Relaxed structures: ZrSn3Se8

A uniaxial stress strained ZrSn3Se8 along [1-100]. Positive strain is tensile. The atoms and the rest of the lattice relaxed, so that the only stress is the imposed one.

ZrSn3Se8 (P-3m1), -1.5% uniaxial strain along [1-100], relaxed in PBE+D3(BJ) (GPAW):
{"group": "C2/m", "cell": {"a": 13.039, "b": 7.673, "c": 6.02, "beta": 90.24}, "sites": [["Se", "4i", 0.1648, 0, 0.7311], ["Se", "4i", 0.1664, 0.5, 0.7372], ["Se", "8j", 0.0821, 0.2467, 0.2683], ["Sn", "2b", 0, 0.5, 0], ["Sn", "4e", 0.25, 0.25, 0], ["Zr", "2a", 0, 0, 0]]}

ZrSn3Se8 (P-3m1), +1.5% uniaxial strain along [1-100], relaxed in PBE+D3(BJ) (GPAW):
{"group": "C2/m", "cell": {"a": 13.436, "b": 7.615, "c": 5.946, "beta": 90.21}, "sites": [["Se", "4i", 0.1641, 0, 0.2683], ["Se", "4i", 0.1668, 0.5, 0.2639], ["Se", "8j", 0.0824, 0.2468, 0.7312], ["Sn", "2b", 0, 0.5, 0], ["Sn", "4e", 0.25, 0.25, 0], ["Zr", "2a", 0, 0, 0]]}

ZrSn3Se8 (P-3m1), +3% uniaxial strain along [1-100], relaxed in PBE+D3(BJ) (GPAW):
{"group": "C2/m", "cell": {"a": 13.635, "b": 7.592, "c": 5.902, "beta": 90.37}, "sites": [["Se", "4i", 0.1638, 0, 0.2682], ["Se", "4i", 0.1671, 0.5, 0.2646], ["Se", "8j", 0.0824, 0.2469, 0.7307], ["Sn", "2b", 0, 0.5, 0], ["Sn", "4e", 0.25, 0.25, 0], ["Zr", "2a", 0, 0, 0]]}

ZrSn3Se8 (P-3m1), +3% uniaxial strain along [1-100], other dimensions held, relaxed in PBE+D3(BJ) (GPAW):
{"group": "C2/m", "cell": {"a": 13.635, "b": 7.643, "c": 5.983, "beta": 90.0}, "sites": [["Se", "4i", 0.1636, 0, 0.7356], ["Se", "4i", 0.1665, 0.5, 0.739], ["Se", "8j", 0.0828, 0.247, 0.2654], ["Sn", "2b", 0, 0.5, 0], ["Sn", "4e", 0.25, 0.25, 0], ["Zr", "2a", 0, 0, 0]]}
